Relaxed structures: CsBr3

In CsBr3, every Br atom was replaced by Cl or I. Each began in the structure of CsBr3, and the atoms and the lattice relaxed within its symmetry.

CsBr3 (R-3m), relaxed in vdW-DF3-opt1 (Quantum ESPRESSO):
{"group": "R-3m", "cell": {"a": 6.302, "c": 12.223}, "sites": [["Br", "3b", 0, 0, 0.5], ["Br", "6c", 0, 0, 0.29], ["Cs", "3a", 0, 0, 0]]}

CsBr3 (R-3m), relaxed in r2SCAN+rVV10+SOC (our DFT code):
{"group": "R-3m", "cell": {"a": 6.369, "c": 12.283}, "sites": [["Br", "3b", 0, 0, 0.5], ["Br", "6c", 0, 0, 0.2915], ["Cs", "3a", 0, 0, 0]]}

CsBr3 (R-3m), relaxed in HISS (our DFT code):
{"group": "R-3m", "cell": {"a": 6.55, "c": 12.446}, "sites": [["Br", "3b", 0, 0, 0.5], ["Br", "6c", 0, 0, 0.2972], ["Cs", "3a", 0, 0, 0]]}

CsBr3 (R-3m), relaxed in LDA (SIESTA):
{"group": "R-3m", "cell": {"a": 6.157, "c": 12.088}, "sites": [["Br", "3b", 0, 0, 0.5], ["Br", "6c", 0, 0, 0.2891], ["Cs", "3a", 0, 0, 0]]}

CsCl3 (R-3m), relaxed in r2SCAN (our DFT code):
{"group": "R-3m", "cell": {"a": 6.222, "c": 11.574}, "sites": [["Cl", "3b", 0, 0, 0.5], ["Cl", "6c", 0, 0, 0.3011], ["Cs", "3a", 0, 0, 0]]}

CsCl3 (R-3m), relaxed in PBEsol (our DFT code):
{"group": "R-3m", "cell": {"a": 6.129, "c": 11.428}, "sites": [["Cl", "3b", 0, 0, 0.5], ["Cl", "6c", 0, 0, 0.3004], ["Cs", "3a", 0, 0, 0]]}

CsCl3 (R-3m), relaxed in vdW-DF3-opt1 (Quantum ESPRESSO):
{"group": "R-3m", "cell": {"a": 6.033, "c": 11.348}, "sites": [["Cl", "3b", 0, 0, 0.5], ["Cl", "6c", 0, 0, 0.2969], ["Cs", "3a", 0, 0, 0]]}

CsCl3 (R-3m), relaxed in r2SCAN+rVV10+SOC (our DFT code):
{"group": "R-3m", "cell": {"a": 6.096, "c": 11.417}, "sites": [["Cl", "3b", 0, 0, 0.5], ["Cl", "6c", 0, 0, 0.2986], ["Cs", "3a", 0, 0, 0]]}

CsCl3 (R-3m), relaxed in HSE06 (our DFT code):
{"group": "R-3m", "cell": {"a": 6.369, "c": 11.657}, "sites": [["Cl", "3b", 0, 0, 0.5], ["Cl", "6c", 0, 0, 0.3048], ["Cs", "3a", 0, 0, 0]]}

CsCl3 (R-3m), relaxed in HISS (our DFT code):
{"group": "R-3m", "cell": {"a": 6.279, "c": 11.545}, "sites": [["Cl", "3b", 0, 0, 0.5], ["Cl", "6c", 0, 0, 0.3043], ["Cs", "3a", 0, 0, 0]]}

CsI3 (R-3m), relaxed in r2SCAN (our DFT code):
{"group": "R-3m", "cell": {"a": 6.983, "c": 13.846}, "sites": [["Cs", "3a", 0, 0, 0], ["I", "3b", 0, 0, 0.5], ["I", "6c", 0, 0, 0.2882]]}

CsI3 (R-3m), relaxed in PBEsol (our DFT code):
{"group": "R-3m", "cell": {"a": 6.772, "c": 13.659}, "sites": [["Cs", "3a", 0, 0, 0], ["I", "3b", 0, 0, 0.5], ["I", "6c", 0, 0, 0.2875]]}

CsI3 (R-3m), relaxed in vdW-DF3-opt1 (Quantum ESPRESSO):
{"group": "R-3m", "cell": {"a": 6.721, "c": 13.534}, "sites": [["Cs", "3a", 0, 0, 0], ["I", "3b", 0, 0, 0.5], ["I", "6c", 0, 0, 0.2838]]}

CsI3 (R-3m), relaxed in r2SCAN+rVV10+SOC (our DFT code):
{"group": "R-3m", "cell": {"a": 6.801, "c": 13.638}, "sites": [["Cs", "3a", 0, 0, 0], ["I", "3b", 0, 0, 0.5], ["I", "6c", 0, 0, 0.2845]]}

CsI3 (R-3m), relaxed in HSE06 (our DFT code):
{"group": "R-3m", "cell": {"a": 7.083, "c": 13.971}, "sites": [["Cs", "3a", 0, 0, 0], ["I", "3b", 0, 0, 0.5], ["I", "6c", 0, 0, 0.2919]]}

CsI3 (R-3m), relaxed in HISS (our DFT code):
{"group": "R-3m", "cell": {"a": 6.978, "c": 13.831}, "sites": [["Cs", "3a", 0, 0, 0], ["I", "3b", 0, 0, 0.5], ["I", "6c", 0, 0, 0.2908]]}

CsI3 (R-3m), relaxed in LDA (SIESTA):
{"group": "R-3m", "cell": {"a": 6.569, "c": 13.465}, "sites": [["Cs", "3a", 0, 0, 0], ["I", "3b", 0, 0, 0.5], ["I", "6c", 0, 0, 0.283]]}

CsCl3 (R-3m), held on the lattice of CsBr3, relaxed in r2SCAN (our DFT code):
{"group": "R-3m", "cell": {"a": 6.516, "c": 12.467}, "sites": [["Cl", "3b", 0, 0, 0.5], ["Cl", "6c", 0, 0, 0.314], ["Cs", "3a", 0, 0, 0]]}

CsCl3 (R-3m), held on the lattice of CsBr3, relaxed in PBEsol (our DFT code):
{"group": "R-3m", "cell": {"a": 6.383, "c": 12.315}, "sites": [["Cl", "3b", 0, 0, 0.5], ["Cl", "6c", 0, 0, 0.3137], ["Cs", "3a", 0, 0, 0]]}

CsCl3 (R-3m), held on the lattice of CsBr3, relaxed in vdW-DF3-opt1 (Quantum ESPRESSO):
{"group": "R-3m", "cell": {"a": 6.302, "c": 12.223}, "sites": [["Cl", "3b", 0, 0, 0.5], ["Cl", "6c", 0, 0, 0.3097], ["Cs", "3a", 0, 0, 0]]}

CsCl3 (R-3m), held on the lattice of CsBr3, relaxed in r2SCAN+rVV10+SOC (our DFT code):
{"group": "R-3m", "cell": {"a": 6.369, "c": 12.283}, "sites": [["Cl", "3b", 0, 0, 0.5], ["Cl", "6c", 0, 0, 0.3111], ["Cs", "3a", 0, 0, 0]]}

CsCl3 (R-3m), held on the lattice of CsBr3, relaxed in HSE06 (our DFT code):
{"group": "R-3m", "cell": {"a": 6.653, "c": 12.581}, "sites": [["Cl", "3b", 0, 0, 0.5], ["Cl", "6c", 0, 0, 0.3183], ["Cs", "3a", 0, 0, 0]]}

CsCl3 (R-3m), held on the lattice of CsBr3, relaxed in HISS (our DFT code):
{"group": "R-3m", "cell": {"a": 6.549, "c": 12.451}, "sites": [["Cl", "3b", 0, 0, 0.5], ["Cl", "6c", 0, 0, 0.3177], ["Cs", "3a", 0, 0, 0]]}

CsCl3 (R-3m), held on the lattice of CsBr3, relaxed in LDA (SIESTA):
{"group": "R-3m", "cell": {"a": 6.157, "c": 12.089}, "sites": [["Cl", "3b", 0, 0, 0.5], ["Cl", "6c", 0, 0, 0.3089], ["Cs", "3a", 0, 0, 0]]}
